Relaxed structures: Nb2CuAl

One point defect at a time was put into Nb2CuAl: Nb-on-Al antisite; Nb-on-Cu antisite; H interstitial. The perfect cell has 32 atoms. Its lattice was held, and the atoms relaxed.

Nb2CuAl (Pmmm), relaxed in PBEsol (VASP):
{"group": "Pmmm", "cell": {"a": 2.823, "b": 3.991, "c": 5.485}, "sites": [["Al", "1c", 0, 0, 0.5], ["Cu", "1a", 0, 0, 0], ["Nb", "2t", 0.5, 0.5, 0.246]]}

A neutral Nb-on-Al antisite in Nb2CuAl (Pmmm), 32-atom cell, relaxed in PBEsol (VASP):
{"group": "Immm", "cell": {"a": 7.982, "b": 10.97, "c": 11.293}, "sites": [["Al", "2a", 0, 0, 0], ["Al", "2b", 0, 0.5, 0.5], ["Al", "2c", 0, 0, 0.5], ["Al", "4i", 0, 0, 0.251], ["Al", "4j", 0, 0.5, 0.2513], ["Cu", "4g", 0, 0.2426, 0], ["Cu", "4h", 0, 0.2504, 0.5], ["Cu", "8l", 0, 0.2474, 0.2525], ["Nb", "2d", 0, 0.5, 0], ["Nb", "16o", 0.2452, 0.3724, 0.1247], ["Nb", "16o", 0.2493, 0.1256, 0.1242]]}

A neutral Nb-on-Cu antisite in Nb2CuAl (Pmmm), 32-atom cell, relaxed in PBEsol (VASP):
{"group": "Immm", "cell": {"a": 7.982, "b": 10.97, "c": 11.293}, "sites": [["Al", "4g", 0, 0.2554, 0], ["Al", "4h", 0, 0.2479, 0.5], ["Al", "8l", 0, 0.25, 0.2478], ["Cu", "2b", 0, 0.5, 0.5], ["Cu", "2c", 0, 0, 0.5], ["Cu", "2d", 0, 0.5, 0], ["Cu", "4i", 0, 0, 0.2514], ["Cu", "4j", 0, 0.5, 0.246], ["Nb", "2a", 0, 0, 0], ["Nb", "16o", 0.2469, 0.1218, 0.3756], ["Nb", "16o", 0.2476, 0.376, 0.3751]]}

A neutral H interstitial in Nb2CuAl (Pmmm), 32-atom cell, relaxed in PBEsol (VASP):
{"group": "Imm2", "cell": {"a": 10.97, "b": 11.293, "c": 7.982}, "sites": [["Al", "4c", 0.2487, 0, 0.4973], ["Al", "4c", 0.2496, 0.5, 0.4971], ["Al", "8e", 0.2488, 0.2503, 0.4973], ["Cu", "2a", 0, 0, 0.4978], ["Cu", "2a", 0, 0, 0.9967], ["Cu", "2b", 0, 0.5, 0.0027], ["Cu", "2b", 0, 0.5, 0.4881], ["Cu", "4d", 0, 0.2501, 0.9971], ["Cu", "4d", 0, 0.2506, 0.4974], ["H", "2b", 0, 0.5, 0.7183], ["Nb", "8e", 0.1226, 0.1251, 0.2465], ["Nb", "8e", 0.123, 0.125, 0.7481], ["Nb", "8e", 0.1234, 0.3746, 0.2456], ["Nb", "8e", 0.1255, 0.373, 0.7489]]}
